Computed properties of Pd2ZnBi (Fm-3m)

Pd2ZnBi was built from Pd2AgBi (Fm-3m) by replacing Ag by Zn.

VASP relaxed the cell in PBEsol, with PBE PAW potentials (Zn, Pd, Bi_d), a 520 eV cutoff, Gaussian smearing of 0.1 eV. A copy was also relaxed with the machine-learned potential PET-OMAD-S and PBE (Quantum ESPRESSO).

Computing times, on virtual CPUs of a shared server
Method | k-points | One run
PBEsol (VASP) | 10×10×10 | not given
PBE (Quantum ESPRESSO) | 10×10×10 | 2 min on 2 CPUs
SCAN (GPAW) | 10×10×10 | not given
PET-OMAD-S | n/a | under 1 s on 1 CPU
One run is the wall time to compute the 4-atom cell from scratch, at fixed geometry with those k-points, plus any analysis of its bands, orbitals and charges, which differs between methods.

A machine-learned potential finds that this structure, once disturbed, distorts and gains at least 34 meV per atom. The density of states is a broadened average over interpolated bands, and can be 20% or more from the value at the Fermi level itself. The Fermi velocity is from interpolated bands, which at times puts it 10 to 20% too low.

The crystal is cubic (Fm-3m). Its primitive cell in POSCAR format:
Pd2ZnBi
1.0
0 3.2514 3.2514
3.2514 0 3.2514
3.2514 3.2514 0
Pd Zn Bi
2 1 1
Direct
0.25 0.25 0.25
0.75 0.75 0.75
0.5 0.5 0.5
0 0 0

At 0 K, PBEsol finds no imaginary vibration at the zone centre, though local-orbital PBE in the program SIESTA finds almost no stiffness against one strain.

Property | PBEsol | PET-OMAD-S | PBE
Formation energy (eV/atom) | −0.252 | −0.269 | n/a
Volume per atom (Å³) | 17.19 | 17.21 | 18.10
Bulk modulus (GPa) | 126 | n/a | n/a
Density of states at E_F (states/eV per atom) | 0.28 | n/a | 0.30
Shear modulus (GPa) | 11 | n/a | n/a
Debye temperature from elasticity (K) | 126 | n/a | n/a
Highest phonon at Γ (cm⁻¹) | 125 | 123 | n/a
Mean Fermi velocity (10⁵ m/s) | 7.9 | n/a | 7.6

It has no band gap in PBEsol.